Relaxed structures: CrIr2

In CrIr2, every Cr atom was replaced by Mn, Nb or W. Each began in the structure of CrIr2, and the atoms and the lattice relaxed within its symmetry.

CrIr2 (C2/m), relaxed in PBEsol (our DFT code):
{"group": "C2/m", "cell": {"a": 9.662, "b": 2.675, "c": 6.28, "beta": 103.99}, "sites": [["Cr", "4i", 0.0295, 0, 0.3076], ["Ir", "4i", 0.1357, 0.5, 0.0283], ["Ir", "4i", 0.1855, 0.5, 0.6316]]}

CrIr2 (C2/m), relaxed in BEEF-vdW (VASP):
{"group": "C2/m", "cell": {"a": 9.793, "b": 2.71, "c": 6.36, "beta": 104.01}, "sites": [["Cr", "4i", 0.0296, 0, 0.3077], ["Ir", "4i", 0.1355, 0.5, 0.0284], ["Ir", "4i", 0.1846, 0.5, 0.6309]]}

CrIr2 (C2/m), relaxed in HISS (our DFT code):
{"group": "C2/m", "cell": {"a": 9.616, "b": 2.655, "c": 6.22, "beta": 103.38}, "sites": [["Cr", "4i", 0.027, 0, 0.3171], ["Ir", "4i", 0.1359, 0.5, 0.0304], ["Ir", "4i", 0.1863, 0.5, 0.6347]]}

CrIr2 (C2/m), relaxed in HSE06 (our DFT code):
{"group": "C2/m", "cell": {"a": 9.657, "b": 2.668, "c": 6.251, "beta": 103.54}, "sites": [["Cr", "4i", 0.0276, 0, 0.3144], ["Ir", "4i", 0.1356, 0.5, 0.0298], ["Ir", "4i", 0.1861, 0.5, 0.6336]]}

CrIr2 (C2/m), relaxed in LDA (SIESTA):
{"group": "C2/m", "cell": {"a": 9.604, "b": 2.663, "c": 6.235, "beta": 104.14}, "sites": [["Cr", "4i", 0.0299, 0, 0.3068], ["Ir", "4i", 0.1357, 0.5, 0.0293], ["Ir", "4i", 0.1839, 0.5, 0.6305]]}

MnIr2 (C2/m), not the ground state, relaxed in PBEsol (our DFT code) (doubtful):
{"group": "C2/m", "cell": {"a": 9.599, "b": 2.665, "c": 6.219, "beta": 103.93}, "sites": [["Ir", "4i", 0.1354, 0.5, 0.0295], ["Ir", "4i", 0.185, 0.5, 0.6313], ["Mn", "4i", 0.0292, 0, 0.3101]]}

MnIr2 (C2/m), not the ground state, relaxed in BEEF-vdW (VASP) (doubtful):
{"group": "C2/m", "cell": {"a": 9.734, "b": 2.7, "c": 6.3, "beta": 103.93}, "sites": [["Ir", "4i", 0.1352, 0.5, 0.0295], ["Ir", "4i", 0.1845, 0.5, 0.631], ["Mn", "4i", 0.0292, 0, 0.3104]]}

MnIr2 (C2/m), not the ground state, relaxed in HSE06 (our DFT code) (doubtful):
{"group": "C2/m", "cell": {"a": 9.585, "b": 2.654, "c": 6.192, "beta": 103.63}, "sites": [["Ir", "4i", 0.1352, 0.5, 0.0298], ["Ir", "4i", 0.1847, 0.5, 0.632], ["Mn", "4i", 0.0282, 0, 0.3136]]}

MnIr2 (C2/m), not the ground state, relaxed in LDA (SIESTA) (doubtful):
{"group": "C2/m", "cell": {"a": 9.563, "b": 2.652, "c": 6.172, "beta": 103.96}, "sites": [["Ir", "4i", 0.1354, 0.5, 0.0307], ["Ir", "4i", 0.1836, 0.5, 0.6305], ["Mn", "4i", 0.0292, 0, 0.3101]]}

NbIr2 (C2/m), relaxed in PBEsol (our DFT code):
{"group": "C2/m", "cell": {"a": 10.14, "b": 2.772, "c": 6.651, "beta": 104.55}, "sites": [["Ir", "4i", 0.1408, 0.5, 0.0217], ["Ir", "4i", 0.19, 0.5, 0.6325], ["Nb", "4i", 0.034, 0, 0.294]]}

NbIr2 (C2/m), relaxed in BEEF-vdW (VASP):
{"group": "C2/m", "cell": {"a": 10.243, "b": 2.816, "c": 6.759, "beta": 104.87}, "sites": [["Ir", "4i", 0.1403, 0.5, 0.0212], ["Ir", "4i", 0.1868, 0.5, 0.6294], ["Nb", "4i", 0.0349, 0, 0.2921]]}

NbIr2 (C2/m), relaxed in HISS (our DFT code):
{"group": "C2/m", "cell": {"a": 10.091, "b": 2.775, "c": 6.665, "beta": 105.2}, "sites": [["Ir", "4i", 0.1412, 0.5, 0.019], ["Ir", "4i", 0.1869, 0.5, 0.6289], ["Nb", "4i", 0.0358, 0, 0.2897]]}

NbIr2 (C2/m), relaxed in HSE06 (our DFT code):
{"group": "C2/m", "cell": {"a": 10.127, "b": 2.778, "c": 6.68, "beta": 104.92}, "sites": [["Ir", "4i", 0.1407, 0.5, 0.0193], ["Ir", "4i", 0.1876, 0.5, 0.6288], ["Nb", "4i", 0.0357, 0, 0.2904]]}

NbIr2 (C2/m), relaxed in LDA (SIESTA):
{"group": "C2/m", "cell": {"a": 10.062, "b": 2.76, "c": 6.623, "beta": 104.72}, "sites": [["Ir", "4i", 0.1405, 0.5, 0.0227], ["Ir", "4i", 0.1897, 0.5, 0.6331], ["Nb", "4i", 0.034, 0, 0.2944]]}

WIr2 (C2/m), relaxed in r2SCAN (our DFT code):
{"group": "C2/m", "cell": {"a": 10.026, "b": 2.76, "c": 6.555, "beta": 103.98}, "sites": [["Ir", "4i", 0.1379, 0.5, 0.0249], ["Ir", "4i", 0.1893, 0.5, 0.6336], ["W", "4i", 0.0304, 0, 0.3025]]}

WIr2 (C2/m), relaxed in PBEsol (our DFT code):
{"group": "C2/m", "cell": {"a": 9.991, "b": 2.75, "c": 6.529, "beta": 103.98}, "sites": [["Ir", "4i", 0.138, 0.5, 0.0251], ["Ir", "4i", 0.19, 0.5, 0.6342], ["W", "4i", 0.0301, 0, 0.3027]]}

WIr2 (C2/m), relaxed in BEEF-vdW (VASP):
{"group": "C2/m", "cell": {"a": 10.117, "b": 2.786, "c": 6.615, "beta": 104.11}, "sites": [["Ir", "4i", 0.1376, 0.5, 0.0252], ["Ir", "4i", 0.1886, 0.5, 0.6331], ["W", "4i", 0.0304, 0, 0.3023]]}

WIr2 (C2/m), relaxed in HSE06 (our DFT code):
{"group": "C2/m", "cell": {"a": 9.977, "b": 2.75, "c": 6.534, "beta": 104.08}, "sites": [["Ir", "4i", 0.1382, 0.5, 0.025], ["Ir", "4i", 0.1885, 0.5, 0.6339], ["W", "4i", 0.0306, 0, 0.3019]]}

WIr2 (C2/m), relaxed in LDA (SIESTA):
{"group": "C2/m", "cell": {"a": 9.939, "b": 2.736, "c": 6.501, "beta": 104.22}, "sites": [["Ir", "4i", 0.138, 0.5, 0.0258], ["Ir", "4i", 0.1897, 0.5, 0.6343], ["W", "4i", 0.0301, 0, 0.3027]]}

NbIr2 (C2/m), held on the lattice of CrIr2, relaxed in r2SCAN (our DFT code):
{"group": "C2/m", "cell": {"a": 9.698, "b": 2.686, "c": 6.301, "beta": 103.91}, "sites": [["Ir", "4i", 0.1404, 0.5, 0.026], ["Ir", "4i", 0.1922, 0.5, 0.6371], ["Nb", "4i", 0.0314, 0, 0.2991]]}

NbIr2 (C2/m), held on the lattice of CrIr2, relaxed in PBEsol (our DFT code):
{"group": "C2/m", "cell": {"a": 9.661, "b": 2.675, "c": 6.28, "beta": 103.99}, "sites": [["Ir", "4i", 0.1403, 0.5, 0.0265], ["Ir", "4i", 0.193, 0.5, 0.6379], ["Nb", "4i", 0.0307, 0, 0.3002]]}

NbIr2 (C2/m), held on the lattice of CrIr2, relaxed in BEEF-vdW (VASP):
{"group": "C2/m", "cell": {"a": 9.793, "b": 2.71, "c": 6.36, "beta": 104.01}, "sites": [["Ir", "4i", 0.1402, 0.5, 0.026], ["Ir", "4i", 0.1915, 0.5, 0.6365], ["Nb", "4i", 0.0315, 0, 0.2989]]}

NbIr2 (C2/m), held on the lattice of CrIr2, relaxed in HSE06 (our DFT code):
{"group": "C2/m", "cell": {"a": 9.657, "b": 2.667, "c": 6.251, "beta": 103.55}, "sites": [["Ir", "4i", 0.1401, 0.5, 0.0249], ["Ir", "4i", 0.1925, 0.5, 0.637], ["Nb", "4i", 0.032, 0, 0.2987]]}

NbIr2 (C2/m), held on the lattice of CrIr2, relaxed in LDA (SIESTA):
{"group": "C2/m", "cell": {"a": 9.604, "b": 2.663, "c": 6.236, "beta": 104.14}, "sites": [["Ir", "4i", 0.1402, 0.5, 0.027], ["Ir", "4i", 0.1928, 0.5, 0.6378], ["Nb", "4i", 0.0306, 0, 0.3003]]}
